Relaxed structures: Sr2ZrNbO6

In Sr2ZrNbO6, every Sr atom was replaced by Ba or Pb. Each began in the structure of Sr2ZrNbO6, and the atoms and the lattice relaxed within its symmetry.

Ba2ZrNbO6 (P4/mmm), held on the lattice of Sr2ZrNbO6, relaxed in PBE (VASP):
{"group": "P4/mmm", "cell": {"a": 4.117, "c": 8.249}, "sites": [["Ba", "2h", 0.5, 0.5, 0.2517], ["Nb", "1b", 0, 0, 0.5], ["O", "2e", 0, 0.5, 0.5], ["O", "2f", 0, 0.5, 0], ["O", "2g", 0, 0, 0.2556], ["Zr", "1a", 0, 0, 0]]}
